Relaxed structures: WMoCuAl5

In WMoCuAl5, one Mo atom in 4 was replaced by Ti, Hf or Ta. All runs used one cell of 32 atoms, in which the atoms and the lattice relaxed.

WMoCuAl5 (P4/mmm), relaxed in PBE (VASP):
{"group": "P4/mmm", "cell": {"a": 3.778, "c": 8.29}, "sites": [["Al", "1c", 0.5, 0.5, 0], ["Al", "4i", 0, 0.5, 0.2615], ["Cu", "1b", 0, 0, 0.5], ["Mo", "1a", 0, 0, 0], ["W", "1d", 0.5, 0.5, 0.5]]}

Ti substituting for Mo in WMoCuAl5 (P4/mmm), 1 in 4, relaxed in PBE (VASP):
{"group": "I4/mmm", "cell": {"a": 7.569, "c": 16.646}, "sites": [["Al", "8h", 0.2496, 0.2496, 0.5], ["Al", "16n", 0, 0.2496, 0.3693], ["Al", "16n", 0, 0.2506, 0.1303], ["Cu", "4d", 0, 0.5, 0.25], ["Cu", "4e", 0, 0, 0.2504], ["Mo", "2b", 0, 0, 0.5], ["Mo", "4c", 0, 0.5, 0], ["Ti", "2a", 0, 0, 0], ["W", "8f", 0.25, 0.25, 0.25]]}

Hf substituting for Mo in WMoCuAl5 (P4/mmm), 1 in 4, relaxed in PBE (VASP):
{"group": "I4/mmm", "cell": {"a": 7.595, "c": 16.718}, "sites": [["Al", "8h", 0.2454, 0.2454, 0.5], ["Al", "16n", 0, 0.2492, 0.3687], ["Al", "16n", 0, 0.2524, 0.1314], ["Cu", "4d", 0, 0.5, 0.25], ["Cu", "4e", 0, 0, 0.2506], ["Hf", "2a", 0, 0, 0], ["Mo", "2b", 0, 0, 0.5], ["Mo", "4c", 0, 0.5, 0], ["W", "8f", 0.25, 0.25, 0.25]]}

Ta substituting for Mo in WMoCuAl5 (P4/mmm), 1 in 4, relaxed in PBE (VASP):
{"group": "I4/mmm", "cell": {"a": 7.57, "c": 16.645}, "sites": [["Al", "8h", 0.248, 0.248, 0.5], ["Al", "16n", 0, 0.2502, 0.3691], ["Al", "16n", 0, 0.2502, 0.1303], ["Cu", "4d", 0, 0.5, 0.25], ["Cu", "4e", 0, 0, 0.2501], ["Mo", "2b", 0, 0, 0.5], ["Mo", "4c", 0, 0.5, 0], ["Ta", "2a", 0, 0, 0], ["W", "8f", 0.25, 0.25, 0.25]]}
